Relaxed structures: NiSi

A uniaxial stress strained NiSi along [001]. Positive strain is tensile. The atoms and the rest of the lattice relaxed, so that the only stress is the imposed one.

NiSi (Pnma), -2% uniaxial strain along [001], relaxed in PBE (VASP):
{"group": "Pnma", "cell": {"a": 5.149, "b": 3.429, "c": 5.491}, "sites": [["Ni", "4c", 0.0096, 0.25, 0.8131], ["Si", "4c", 0.1779, 0.25, 0.4105]]}

NiSi (Pnma), -1% uniaxial strain along [001], relaxed in PBE (VASP):
{"group": "Pnma", "cell": {"a": 5.146, "b": 3.41, "c": 5.547}, "sites": [["Ni", "4c", 0.0091, 0.25, 0.8123], ["Si", "4c", 0.1785, 0.25, 0.4126]]}

NiSi (Pnma), +1% uniaxial strain along [001], relaxed in PBE (VASP):
{"group": "Pnma", "cell": {"a": 5.146, "b": 3.368, "c": 5.659}, "sites": [["Ni", "4c", 0.0082, 0.25, 0.8107], ["Si", "4c", 0.1796, 0.25, 0.4167]]}

NiSi (Pnma), +2% uniaxial strain along [001], relaxed in PBE (VASP):
{"group": "Pnma", "cell": {"a": 5.163, "b": 3.333, "c": 5.715}, "sites": [["Ni", "4c", 0.0076, 0.25, 0.8101], ["Si", "4c", 0.1801, 0.25, 0.4193]]}

NiSi (Pnma), +2% uniaxial strain along [001], other dimensions held, relaxed in PBE (VASP):
{"group": "Pnma", "cell": {"a": 5.145, "b": 3.389, "c": 5.715}, "sites": [["Ni", "4c", 0.0076, 0.25, 0.8094], ["Si", "4c", 0.1805, 0.25, 0.4171]]}
